Relaxed structures: CaPdRuGe2

In CaPdRuGe2, a fraction x of the Ge atoms was replaced by Si. Every composition used one cell of 10 atoms with 4 of these sites, and the atoms and the lattice relaxed.

CaPdRuGe2 (started in I-4m2), relaxed in SCAN (VASP):
{"group": "F222", "cell": {"a": 5.863, "b": 5.864, "c": 10.426}, "sites": [["Ca", "4a", 0, 0, 0], ["Ge", "8g", 0, 0, 0.3742], ["Pd", "4c", 0.25, 0.25, 0.25], ["Ru", "4d", 0.25, 0.25, 0.75]]}

CaPdRuGe2 (I-4m2), relaxed in rev-vdW-DF2 (CP2K):
{"group": "I-4m2", "cell": {"a": 4.193, "c": 10.614}, "sites": [["Ca", "2a", 0, 0, 0], ["Ge", "4e", 0, 0, 0.3756], ["Pd", "2c", 0, 0.5, 0.25], ["Ru", "2d", 0, 0.5, 0.75]]}

Ca2Pd2Ru2SiGe3 (C2), relaxed in PBEsol (our DFT code):
{"group": "C2", "cell": {"a": 5.812, "b": 10.352, "c": 5.816, "beta": 90.26}, "sites": [["Ca", "2a", 0, 0.9987, 0], ["Ca", "2b", 0, 0.5007, 0.5], ["Ge", "2a", 0, 0.3782, 0], ["Ge", "2a", 0, 0.6261, 0], ["Ge", "2b", 0, 0.1172, 0.5], ["Pd", "4c", 0.2498, 0.753, 0.2536], ["Ru", "4c", 0.2498, 0.7518, 0.7463], ["Si", "2b", 0, 0.8696, 0.5]]}

CaPdRuSiGe (C2221), relaxed in PBEsol (our DFT code):
{"group": "C222_1", "cell": {"a": 5.791, "b": 10.245, "c": 5.79}, "sites": [["Ca", "4b", 0, 0.2483, 0.75], ["Ge", "4b", 0, 0.3652, 0.25], ["Pd", "4a", 0.2497, 0, 0], ["Ru", "4a", 0.2497, 0, 0.5], ["Si", "4b", 0, 0.1171, 0.25]]}

CaPdRuSiGe (C2221), relaxed in rMS-RPBEl (VASP):
{"group": "C222_1", "cell": {"a": 5.85, "b": 10.317, "c": 5.846}, "sites": [["Ca", "4b", 0, 0.2491, 0.75], ["Ge", "4b", 0, 0.3669, 0.25], ["Pd", "4a", 0.2489, 0, 0], ["Ru", "4a", 0.2493, 0, 0.5], ["Si", "4b", 0, 0.1165, 0.25]]}

CaPdRuSiGe (C2221), relaxed in SCAN (VASP):
{"group": "C222_1", "cell": {"a": 5.814, "b": 10.219, "c": 5.81}, "sites": [["Ca", "4b", 0, 0.2491, 0.75], ["Ge", "4b", 0, 0.3675, 0.25], ["Pd", "4a", 0.2474, 0, 0], ["Ru", "4a", 0.2491, 0, 0.5], ["Si", "4b", 0, 0.116, 0.25]]}

CaPdRuSiGe (C2221), relaxed in HSE06 (our DFT code):
{"group": "C222_1", "cell": {"a": 5.823, "b": 10.275, "c": 5.821}, "sites": [["Ca", "4b", 0, 0.2486, 0.75], ["Ge", "4b", 0, 0.3674, 0.25], ["Pd", "4a", 0.2489, 0, 0], ["Ru", "4a", 0.2485, 0, 0.5], ["Si", "4b", 0, 0.1155, 0.25]]}

CaPdRuSiGe (C2221), relaxed in rev-vdW-DF2 (CP2K):
{"group": "C222_1", "cell": {"a": 5.872, "b": 10.35, "c": 5.871}, "sites": [["Ca", "4b", 0, 0.2485, 0.75], ["Ge", "4b", 0, 0.3649, 0.25], ["Pd", "4a", 0.2494, 0, 0], ["Ru", "4a", 0.2488, 0, 0.5], ["Si", "4b", 0, 0.1164, 0.25]]}

Ca2Pd2Ru2Si3Ge (C2), relaxed in PBEsol (our DFT code):
{"group": "C2", "cell": {"a": 5.768, "b": 10.148, "c": 5.77, "beta": 90.24}, "sites": [["Ca", "2a", 0, 0.9992, 0], ["Ca", "2b", 0, 0.5008, 0.5], ["Ge", "2b", 0, 0.1175, 0.5], ["Pd", "4c", 0.2498, 0.7528, 0.247], ["Ru", "4c", 0.2499, 0.7516, 0.7531], ["Si", "2a", 0, 0.3781, 0], ["Si", "2a", 0, 0.6264, 0], ["Si", "2b", 0, 0.8692, 0.5]]}

CaPdRuSi2 (F222), relaxed in r2SCAN (our DFT code):
{"group": "F222", "cell": {"a": 5.784, "b": 5.785, "c": 10.099}, "sites": [["Ca", "4a", 0, 0, 0], ["Pd", "4d", 0.25, 0.25, 0.75], ["Ru", "4c", 0.25, 0.25, 0.25], ["Si", "8g", 0, 0, 0.3748]]}

CaPdRuSi2 (F222), relaxed in PBEsol (our DFT code):
{"group": "F222", "cell": {"a": 5.746, "b": 5.747, "c": 10.052}, "sites": [["Ca", "4a", 0, 0, 0], ["Pd", "4d", 0.25, 0.25, 0.75], ["Ru", "4c", 0.25, 0.25, 0.25], ["Si", "8g", 0, 0, 0.3757]]}

CaPdRuSi2 (started in F222), relaxed in rMS-RPBEl (VASP):
{"group": "I-4m2", "cell": {"a": 4.101, "c": 10.131}, "sites": [["Ca", "2a", 0, 0, 0], ["Pd", "2d", 0, 0.5, 0.75], ["Ru", "2c", 0, 0.5, 0.25], ["Si", "4e", 0, 0, 0.3751]]}

CaPdRuSi2 (F222), relaxed in SCAN (VASP):
{"group": "F222", "cell": {"a": 5.759, "b": 5.765, "c": 10.022}, "sites": [["Ca", "4a", 0, 0, 0], ["Pd", "4d", 0.25, 0.25, 0.75], ["Ru", "4c", 0.25, 0.25, 0.25], ["Si", "8g", 0, 0, 0.3747]]}

CaPdRuSi2 (F222), relaxed in HSE06 (our DFT code):
{"group": "F222", "cell": {"a": 5.771, "b": 5.772, "c": 10.082}, "sites": [["Ca", "4a", 0, 0, 0], ["Pd", "4d", 0.25, 0.25, 0.75], ["Ru", "4c", 0.25, 0.25, 0.25], ["Si", "8g", 0, 0, 0.3738]]}

CaPdRuSi2 (F222), relaxed in rev-vdW-DF2 (CP2K):
{"group": "F222", "cell": {"a": 5.813, "b": 5.814, "c": 10.102}, "sites": [["Ca", "4a", 0, 0, 0], ["Pd", "4d", 0.25, 0.25, 0.75], ["Ru", "4c", 0.25, 0.25, 0.25], ["Si", "8g", 0, 0, 0.3763]]}
